Relaxed structures: ScCuO2

The outermost plane of Sc on both faces of a (11-20) film of ScCuO2 was replaced by Al, Y or In. The film has 24 atoms in its cell. They relaxed, at the in-plane lattice that an earlier step gave it.

A (11-20) film of ScCuO2, about 10 Å thick, relaxed in PBEsol:
24
Lattice="5.9392 0 0 -1.7264 5.2708 0 0 0 21.0054" pbc="T T F"
O 3.423 1.928 6.553
O 0.79 3.343 6.553
Sc 2.97 0 6.708
Cu -0.863 2.635 6.699
Sc 2.106 2.635 7.958
O 1.712 0.562 8.13
O 2.501 4.708 8.13
Cu 0 0 8.202
Cu -0.863 2.635 9.636
O 3.352 2.067 9.676
O 0.861 3.204 9.676
Sc 2.97 0 9.793
Sc 2.106 2.635 11.212
O 1.724 0.569 11.329
O 2.489 4.702 11.329
Cu 0 0 11.37
Cu -0.863 2.635 12.803
O 3.364 2.073 12.876
O 0.849 3.198 12.876
Sc 2.97 0 13.047
Cu 0 0 14.306
Sc 2.106 2.635 14.297
O 1.653 0.707 14.453
O 2.56 4.563 14.453

A (11-20) film of ScCuO2, about 10 Å thick, relaxed in r2SCAN:
24
Lattice="5.9392 0 0 -1.7264 5.2708 0 0 0 21.0054" pbc="T T F"
O 3.417 1.932 6.516
O 0.796 3.339 6.516
Cu -0.863 2.635 6.621
Sc 2.97 0 6.672
Sc 2.106 2.635 7.942
O 1.715 0.56 8.11
O 2.498 4.71 8.11
Cu 0 0 8.162
Cu -0.863 2.635 9.641
O 3.349 2.069 9.67
O 0.863 3.202 9.67
Sc 2.97 0 9.783
Sc 2.106 2.635 11.223
O 1.727 0.566 11.336
O 2.486 4.705 11.336
Cu 0 0 11.364
Cu -0.863 2.635 12.844
O 3.361 2.075 12.896
O 0.852 3.196 12.896
Sc 2.97 0 13.064
Sc 2.106 2.635 14.334
Cu 0 0 14.385
O 1.659 0.703 14.489
O 2.554 4.567 14.489

A (11-20) film of ScCuO2, about 10 Å thick, with Al for the outermost Sc, relaxed in PBEsol:
24
Lattice="5.9392 0 0 -1.7264 5.2708 0 0 0 20.8997" pbc="T T F"
O 3.465 1.674 6.545
O 0.748 3.597 6.545
Cu -0.863 2.635 6.65
Al 2.97 0 6.935
Sc 2.106 2.635 7.843
O 1.711 0.569 8.095
O 2.502 4.702 8.095
Cu 0 0 8.178
Cu -0.863 2.635 9.546
O 3.346 2.072 9.592
O 0.867 3.199 9.592
Sc 2.97 0 9.785
Sc 2.106 2.635 11.115
O 1.73 0.563 11.308
O 2.483 4.707 11.308
Cu 0 0 11.354
Cu -0.863 2.635 12.722
O 3.365 2.067 12.804
O 0.848 3.204 12.804
Sc 2.97 0 13.057
Al 2.106 2.635 13.964
Cu 0 0 14.25
O 1.611 0.962 14.354
O 2.601 4.309 14.354

A (11-20) film of ScCuO2, about 10 Å thick, with Al for the outermost Sc, relaxed in r2SCAN:
24
Lattice="5.9392 0 0 -1.7264 5.2708 0 0 0 20.8997" pbc="T T F"
O 3.459 1.662 6.513
O 0.753 3.608 6.513
Cu -0.863 2.635 6.584
Al 2.97 0 6.914
Sc 2.106 2.635 7.822
Cu 0 0 8.139
O 1.717 0.563 8.075
O 2.496 4.708 8.075
Cu -0.863 2.635 9.547
O 3.344 2.074 9.585
O 0.869 3.196 9.585
Sc 2.97 0 9.776
Sc 2.106 2.635 11.123
O 1.732 0.561 11.315
O 2.48 4.71 11.315
Cu 0 0 11.352
O 3.359 2.073 12.825
Cu -0.863 2.635 12.761
O 0.854 3.198 12.825
Sc 2.97 0 13.077
Al 2.106 2.635 13.985
Cu 0 0 14.315
O 1.617 0.973 14.387
O 2.596 4.298 14.387

A (11-20) film of ScCuO2, about 10 Å thick, with Y for the outermost Sc, relaxed in PBEsol:
24
Lattice="5.9392 0 0 -1.7264 5.2708 0 0 0 20.8997" pbc="T T F"
Y 2.97 0 6.434
O 3.389 2.09 6.469
O 0.824 3.18 6.469
Cu -0.863 2.635 6.626
Sc 2.106 2.635 7.957
Cu 0 0 8.12
O 1.714 0.559 8.059
O 2.499 4.711 8.059
O 3.355 2.064 9.641
Cu -0.863 2.635 9.605
O 0.858 3.207 9.641
Sc 2.97 0 9.706
Sc 2.106 2.635 11.193
Cu 0 0 11.295
O 1.721 0.572 11.259
O 2.492 4.699 11.259
O 3.362 2.076 12.841
Cu -0.863 2.635 12.779
O 0.85 3.195 12.841
Sc 2.97 0 12.943
Cu 0 0 14.274
O 1.687 0.545 14.431
O 2.525 4.726 14.431
Y 2.106 2.635 14.466

A (11-20) film of ScCuO2, about 10 Å thick, with Y for the outermost Sc, relaxed in r2SCAN:
24
Lattice="5.9392 0 0 -1.7264 5.2708 0 0 0 20.8997" pbc="T T F"
Y 2.97 0 6.392
O 3.384 2.097 6.435
O 0.829 3.174 6.435
Cu -0.863 2.635 6.539
Sc 2.106 2.635 7.941
O 1.716 0.558 8.039
O 2.497 4.712 8.039
Cu 0 0 8.088
O 3.352 2.067 9.635
Cu -0.863 2.635 9.618
O 0.86 3.204 9.635
Sc 2.97 0 9.695
Sc 2.106 2.635 11.205
Cu 0 0 11.282
O 1.724 0.569 11.265
O 2.489 4.702 11.265
Cu -0.863 2.635 12.812
O 3.36 2.077 12.86
O 0.853 3.194 12.86
Sc 2.97 0 12.958
Cu 0 0 14.361
O 1.692 0.538 14.464
Y 2.106 2.635 14.508
O 2.521 4.732 14.464

A (11-20) film of ScCuO2, about 10 Å thick, with In for the outermost Sc, relaxed in PBEsol:
24
Lattice="5.9392 0 0 -1.7264 5.2708 0 0 0 20.8997" pbc="T T F"
O 3.405 1.97 6.417
O 0.808 3.301 6.417
In 2.97 0 6.52
Cu -0.863 2.635 6.533
Sc 2.106 2.635 7.954
O 1.682 0.601 8.126
O 2.53 4.67 8.126
Cu 0 0 8.215
O 3.349 2.073 9.615
Cu -0.863 2.635 9.615
O 0.864 3.197 9.615
Sc 2.97 0 9.714
Sc 2.106 2.635 11.186
Cu 0 0 11.285
O 1.727 0.562 11.285
O 2.486 4.709 11.285
Cu -0.863 2.635 12.685
O 3.394 2.035 12.774
O 0.819 3.236 12.774
Sc 2.97 0 12.946
Cu 0 0 14.367
In 2.106 2.635 14.38
O 1.671 0.665 14.483
O 2.542 4.605 14.483

A (11-20) film of ScCuO2, about 10 Å thick, with In for the outermost Sc, relaxed in r2SCAN:
24
Lattice="5.9392 0 0 -1.7264 5.2708 0 0 0 20.8997" pbc="T T F"
O 3.401 1.964 6.387
O 0.812 3.307 6.387
In 2.97 0 6.491
Cu -0.863 2.635 6.461
Sc 2.106 2.635 7.935
O 1.689 0.595 8.101
O 2.524 4.676 8.101
Cu 0 0 8.168
O 3.347 2.075 9.609
Cu -0.863 2.635 9.614
O 0.866 3.196 9.609
Sc 2.97 0 9.706
Sc 2.106 2.635 11.194
Cu 0 0 11.286
O 1.729 0.56 11.291
O 2.484 4.71 11.291
Cu -0.863 2.635 12.732
O 3.387 2.04 12.799
O 0.825 3.23 12.799
Sc 2.97 0 12.965
Cu 0 0 14.438
In 2.106 2.635 14.408
O 1.675 0.672 14.513
O 2.537 4.599 14.513
